Monoclinic Ti4Ta2MoWAl16 from first principles

Ti4Ta2MoWAl16 was modelled from Ti2TaMoAl8 (Amm2; itself made from TiAl2 by substitution) by replacing 50% of the Mo by W in an ordered pattern.

Method
VASP relaxed the cell in r2SCAN, with PBE PAW potentials (Al, Ti_sv, Mo_sv, Ta_pv, W_sv), a 450 eV cutoff, Gaussian smearing of 0.1 eV. A copy was also relaxed with PBEsol (VASP).

Computing times, on virtual CPUs of a shared Intel Xeon server
Method | k-points | One run
r2SCAN (VASP) | 6×5×5 | 4.3 min on 16 CPUs
PBEsol (VASP) | 6×5×5 | 3.5 min on 8 CPUs
One run is the wall time to compute the 24-atom cell from scratch, at fixed geometry with those k-points, plus any analysis of its bands, orbitals and charges, which differs between methods.

The density of states is a broadened average over interpolated bands, and can be 20% or more from the value at the Fermi level itself.

Structure
Monoclinic, Pm (No. 6), with a = 6.371 Å, b = 7.880 Å, c = 7.824 Å, β = 108.0°
Al 1a (0.001, 0, 0.751), 1a (0.000, 0, 0.249), 2c (0.001, 0.250, 0.000), 2c (0.004, 0.249, 0.502), 2c (0.348, 0.257, 0.837), 2c (0.347, 0.247, 0.337), 2c (0.653, 0.248, 0.662), 2c (0.648, 0.253, 0.162), 1b (0.016, 1/2, 0.754), 1b (0.995, 1/2, 0.249)
Ti 1a (0.684, 0, 0.921), 1a (0.688, 0, 0.421), 1a (0.313, 0, 0.578), 1a (0.312, 0, 0.078)
W 1b (0.306, 1/2, 0.562)
Mo 1b (0.294, 1/2, 0.089)
Ta 1b (0.693, 1/2, 0.919), 1b (0.696, 1/2, 0.428)

Stability
At 0 K, the machine-learned potential PET-OMAD-S finds no imaginary vibration in a supercell of 48 atoms.

Properties
Property | Method and value
Formation energy (eV/atom) | r2SCAN gives −0.330, PBEsol gives −0.289
Volume per atom (Å³) | r2SCAN gives 15.57, PBEsol gives 15.47
Density of states within 0.4 eV of E_F (states/eV per atom) | r2SCAN gives 0.47, PBEsol gives 0.52

It has no band gap in r2SCAN. The force field EAM has no result, as it relaxes the crystal to another structure.